Relaxed structures: GeSi2N4

In GeSi2N4, every Si atom was replaced by Sn or Hf. Each began in the structure of GeSi2N4, and the atoms and the lattice relaxed within its symmetry.

GeSn2N4 (Pm), relaxed in PBE (VASP):
{"group": "Pm", "cell": {"a": 8.575, "b": 3.342, "c": 8.618, "beta": 119.06}, "sites": [["Ge", "1a", 0.164, 0, 0.7614], ["Ge", "1a", 0.5754, 0, 0.8327], ["N", "1a", 0.2922, 0, 0.008], ["N", "1a", 0.3309, 0, 0.6825], ["N", "1a", 0.6937, 0, 0.699], ["N", "1a", 0.9868, 0, 0.2669], ["N", "1b", 0.0328, 0.5, 0.6891], ["N", "1b", 0.3575, 0.5, 0.3649], ["N", "1b", 0.6309, 0.5, 0.9626], ["N", "1b", 0.6751, 0.5, 0.3344], ["Sn", "1a", 0.2586, 0, 0.419], ["Sn", "1b", 0.4089, 0.5, 0.1524], ["Sn", "1b", 0.7542, 0.5, 0.6011], ["Sn", "1b", 0.8391, 0.5, 0.226]]}

GeHf2N4 (Pm), relaxed in PBE (VASP):
{"group": "Pm", "cell": {"a": 8.157, "b": 3.386, "c": 8.613, "beta": 117.24}, "sites": [["Ge", "1a", 0.1431, 0, 0.7787], ["Ge", "1a", 0.5494, 0, 0.8305], ["Hf", "1a", 0.2931, 0, 0.4321], ["Hf", "1b", 0.437, 0.5, 0.1485], ["Hf", "1b", 0.7173, 0.5, 0.5776], ["Hf", "1b", 0.8615, 0.5, 0.2103], ["N", "1a", 0.015, 0, 0.2717], ["N", "1a", 0.3014, 0, 0.6759], ["N", "1a", 0.3158, 0, 0.0155], ["N", "1a", 0.6389, 0, 0.6639], ["N", "1b", 0.007, 0.5, 0.7291], ["N", "1b", 0.3874, 0.5, 0.3656], ["N", "1b", 0.6232, 0.5, 0.9644], ["N", "1b", 0.71, 0.5, 0.3361]]}
